FeRh2O4 (Fd-3m)

FeRh2O4 was modelled from MnRh2O4 (Fd-3m) by replacing Mn by Fe.

We optimised the atoms and lattice with plane-wave PBEsol in GPAW, keeping the symmetry. For comparison we relaxed it with the machine-learned potential MACE-MPA-0 and r2SCAN (VASP).

Computing times, on virtual CPUs of a shared server
Method | k-points | One run
PBEsol (GPAW) | 7×7×7 | 4.7 min on 8 CPUs
r2SCAN (VASP) | 7×7×7 | not given
MACE-MPA-0 | n/a | under 1 s on 1 CPU
One run is the wall time to compute the 14-atom cell from scratch, at fixed geometry with those k-points, plus any analysis of its bands, orbitals and charges, which differs between methods.

The density of states is a broadened average over interpolated bands, and can be 20% or more from the value at the Fermi level itself. The orbitals' densities at the program's own Fermi level add up to more than the PBEsol density of states. Two such values in three are over 10% too low, and some by half. PBEsol often misses the gap of magnetic compounds like this one. Bulk FeRh2O4 was computed with one antiparallel order, which can lower its symmetry. At its relaxed geometry under PBEsol, the parallel order ends about 65 meV per magnetic atom lower, so the moment, gap and stability given are not the ground state's.

The crystal is cubic (Fd-3m). Its primitive cell in fractional coordinates:
a, b, c = 6.02, 6.02, 6.02 Å; α, β, γ = 60°, 60°, 60°
O 0.6167 0.6167 0.1499
O 0.6167 0.1499 0.6167
O 0.1499 0.6167 0.6167
O 0.6001 0.1333 0.1333
O 0.1333 0.1333 0.6001
O 0.6167 0.6167 0.6167
O 0.1333 0.6001 0.1333
O 0.1333 0.1333 0.1333
Fe 0 0 0
Fe 0.75 0.75 0.75
Rh 0.875 0.375 0.375
Rh 0.375 0.875 0.375
Rh 0.375 0.375 0.875
Rh 0.375 0.375 0.375

At 0 K, MACE-MPA-0 finds it unstable against strain.

Method | Formation energy (eV/atom) | Volume per atom (Å³) | Density of states within 0.4 eV of E_F (states/eV per atom)
PBEsol | −0.735 | 11.02 | 0.48
MACE-MPA-0 | n/a | 11.51 | n/a
r2SCAN | n/a | 11.13 | 0.43

It has no band gap in PBEsol, and the states at the Fermi level are mainly Fe d. In Quantum ESPRESSO, PBEsol gives a formation energy of −0.600 eV/atom and a density of states within 0.4 eV of E_F of 1.10 states/eV per atom.